Relaxed structures: AuSn

The amount of Ga in AuSn was varied, by putting it in place of one Au atom in cells of 32, 16 and 8 atoms. In each cell the atoms and the lattice relaxed.

AuSn (P63/mmc), relaxed in LDA (Quantum ESPRESSO):
{"group": "P6_3/mmc", "cell": {"a": 4.287, "c": 5.494}, "sites": [["Au", "2a", 0, 0, 0], ["Sn", "2c", "1/3", "2/3", 0.25]]}

AuSn (P63/mmc), relaxed in SCAN (GPAW):
{"group": "P6_3/mmc", "cell": {"a": 4.311, "c": 5.577}, "sites": [["Au", "2a", 0, 0, 0], ["Sn", "2c", "1/3", "2/3", 0.25]]}

AuSn (P63/mmc), relaxed in HISS (our DFT code):
{"group": "P6_3/mmc", "cell": {"a": 4.348, "c": 5.561}, "sites": [["Au", "2a", 0, 0, 0], ["Sn", "2c", "1/3", "2/3", 0.25]]}

Ga substituting for Au in AuSn (P63/mmc), 6.25% Ga, relaxed in r2SCAN (our DFT code):
{"group": "P-3m1", "cell": {"a": 8.766, "c": 11.111}, "sites": [["Au", "1b", 0, 0, 0.5], ["Au", "2c", 0, 0, 0.2418], ["Au", "3e", 0, 0.5, 0], ["Au", "3f", 0, 0.5, 0.5], ["Au", "6i", 0.0018, 0.5009, 0.2507], ["Ga", "1a", 0, 0, 0], ["Sn", "2d", "1/3", "2/3", 0.3773], ["Sn", "2d", "1/3", "2/3", 0.8723], ["Sn", "6i", 0.165, 0.3301, 0.6265], ["Sn", "6i", 0.1687, 0.3375, 0.1248]]}

Ga substituting for Au in AuSn (P63/mmc), 6.25% Ga, relaxed in PBEsol (our DFT code):
{"group": "P-3m1", "cell": {"a": 8.723, "c": 11.008}, "sites": [["Au", "1b", 0, 0, 0.5], ["Au", "2c", 0, 0, 0.242], ["Au", "3e", 0, 0.5, 0], ["Au", "3f", 0, 0.5, 0.5], ["Au", "6i", 0.0013, 0.5007, 0.2508], ["Ga", "1a", 0, 0, 0], ["Sn", "2d", "1/3", "2/3", 0.3771], ["Sn", "2d", "1/3", "2/3", 0.8727], ["Sn", "6i", 0.1651, 0.3302, 0.6264], ["Sn", "6i", 0.1689, 0.3379, 0.1253]]}

Ga substituting for Au in AuSn (P63/mmc), 6.25% Ga, relaxed in HISS (our DFT code):
{"group": "P-3m1", "cell": {"a": 8.747, "c": 11.044}, "sites": [["Au", "1b", 0, 0, 0.5], ["Au", "2c", 0, 0, 0.2418], ["Au", "3e", 0, 0.5, 0], ["Au", "3f", 0, 0.5, 0.5], ["Au", "6i", 0.0021, 0.5011, 0.2508], ["Ga", "1a", 0, 0, 0], ["Sn", "2d", "1/3", "2/3", 0.3773], ["Sn", "2d", "1/3", "2/3", 0.8718], ["Sn", "6i", 0.1652, 0.3303, 0.6266], ["Sn", "6i", 0.1689, 0.3378, 0.1247]]}

Ga substituting for Au in AuSn (P63/mmc), 6.25% Ga, relaxed in HSE06 (our DFT code):
{"group": "P-3m1", "cell": {"a": 8.782, "c": 11.083}, "sites": [["Au", "1b", 0, 0, 0.5], ["Au", "2c", 0, 0, 0.242], ["Au", "3e", 0, 0.5, 0], ["Au", "3f", 0, 0.5, 0.5], ["Au", "6i", 0.0017, 0.5009, 0.2508], ["Ga", "1a", 0, 0, 0], ["Sn", "2d", "1/3", "2/3", 0.3772], ["Sn", "2d", "1/3", "2/3", 0.8723], ["Sn", "6i", 0.1651, 0.3303, 0.6265], ["Sn", "6i", 0.169, 0.3381, 0.1252]]}

Ga substituting for Au in AuSn (P63/mmc), 12.5% Ga, relaxed in r2SCAN (our DFT code):
{"group": "C2/m", "cell": {"a": 11.028, "b": 8.783, "c": 9.405, "beta": 125.78}, "sites": [["Au", "2b", 0, 0.5, 0], ["Au", "4f", 0.25, 0.25, 0.5], ["Au", "4h", 0, 0.249, 0.5], ["Au", "4i", 0.2393, 0, 0.999], ["Ga", "2a", 0, 0, 0], ["Sn", "4i", 0.0359, 0.5, 0.3291], ["Sn", "4i", 0.0465, 0, 0.3381], ["Sn", "8j", 0.2106, 0.2566, 0.168]]}

Ga substituting for Au in AuSn (P63/mmc), 12.5% Ga, relaxed in PBEsol (our DFT code):
{"group": "C2/m", "cell": {"a": 10.921, "b": 8.746, "c": 9.347, "beta": 125.64}, "sites": [["Au", "2b", 0, 0.5, 0], ["Au", "4f", 0.25, 0.25, 0.5], ["Au", "4h", 0, 0.2497, 0.5], ["Au", "4i", 0.2396, 0, 0.9994], ["Ga", "2a", 0, 0, 0], ["Sn", "4i", 0.0365, 0.5, 0.3293], ["Sn", "4i", 0.0459, 0, 0.3388], ["Sn", "8j", 0.2111, 0.2569, 0.1683]]}

Ga substituting for Au in AuSn (P63/mmc), 12.5% Ga, relaxed in HISS (our DFT code):
{"group": "C2/m", "cell": {"a": 10.967, "b": 8.768, "c": 9.359, "beta": 125.67}, "sites": [["Au", "2b", 0, 0.5, 0], ["Au", "4f", 0.25, 0.25, 0.5], ["Au", "4h", 0, 0.2487, 0.5], ["Au", "4i", 0.2394, 0, 0.9996], ["Ga", "2a", 0, 0, 0], ["Sn", "4i", 0.0359, 0.5, 0.3296], ["Sn", "4i", 0.0467, 0, 0.3384], ["Sn", "8j", 0.2111, 0.257, 0.1678]]}

Ga substituting for Au in AuSn (P63/mmc), 12.5% Ga, relaxed in HSE06 (our DFT code):
{"group": "C2/m", "cell": {"a": 10.997, "b": 8.807, "c": 9.402, "beta": 125.66}, "sites": [["Au", "2b", 0, 0.5, 0], ["Au", "4f", 0.25, 0.25, 0.5], ["Au", "4h", 0, 0.2493, 0.5], ["Au", "4i", 0.2393, 0, 0.9993], ["Ga", "2a", 0, 0, 0], ["Sn", "4i", 0.0361, 0.5, 0.3295], ["Sn", "4i", 0.0465, 0, 0.3392], ["Sn", "8j", 0.2113, 0.2572, 0.1681]]}

Ga substituting for Au in AuSn (P63/mmc), 25% Ga, relaxed in r2SCAN (our DFT code):
8
Lattice="4.4626 0 0 -2.2313 3.8647 0 0 0 10.7893" pbc="T T T"
Ga 0 0 0
Sn 0 2.576 1.392
Au 0 0 2.62
Sn 2.231 1.288 3.991
Au 0 0 5.395
Sn 0 2.576 6.798
Au 0 0 8.169
Sn 2.231 1.288 9.397

Ga substituting for Au in AuSn (P63/mmc), 25% Ga, relaxed in PBEsol (our DFT code):
8
Lattice="4.4524 0 0 -2.2262 3.8559 0 0 0 10.6476" pbc="T T T"
Ga 0 0 0
Sn 0 2.571 1.376
Au 0 0 2.587
Sn 2.226 1.285 3.945
Au 0 0 5.324
Sn 0 2.571 6.703
Au 0 0 8.06
Sn 2.226 1.285 9.272

Ga substituting for Au in AuSn (P63/mmc), 25% Ga, relaxed in LDA (Quantum ESPRESSO):
8
Lattice="4.3976 0 0 -2.1988 3.8084 0 0 0 10.5572" pbc="T T T"
Ga 0 0 0
Sn 0 2.539 1.36
Au 0 0 2.565
Sn 2.199 1.269 3.916
Au 0 0 5.279
Sn 0 2.539 6.642
Au 0 0 7.992
Sn 2.199 1.269 9.197

Ga substituting for Au in AuSn (P63/mmc), 25% Ga, relaxed in SCAN (GPAW):
8
Lattice="4.4251 0 0 -2.2126 3.8323 0 0 0 10.7219" pbc="T T T"
Ga 0 0 0
Sn 0 2.555 1.401
Au 0 0 2.593
Sn 2.213 1.277 3.957
Au 0 0 5.361
Sn 0 2.555 6.765
Au 0 0 8.129
Sn 2.213 1.277 9.321

Ga substituting for Au in AuSn (P63/mmc), 25% Ga, relaxed in HISS (our DFT code):
8
Lattice="4.4674 0 0 -2.2337 3.8689 0 0 0 10.6692" pbc="T T T"
Ga 0 0 0
Sn 0 2.579 1.383
Au 0 0 2.584
Sn 2.234 1.29 3.93
Au 0 0 5.335
Sn 0 2.579 6.739
Au 0 0 8.085
Sn 2.234 1.29 9.286

Ga substituting for Au in AuSn (P63/mmc), 25% Ga, relaxed in HSE06 (our DFT code):
8
Lattice="4.4878 0 0 -2.2439 3.8865 0 0 0 10.7027" pbc="T T T"
Ga 0 0 0
Sn 0 2.591 1.391
Au 0 0 2.596
Sn 2.244 1.296 3.948
Au 0 0 5.351
Sn 0 2.591 6.754
Au 0 0 8.107
Sn 2.244 1.296 9.311
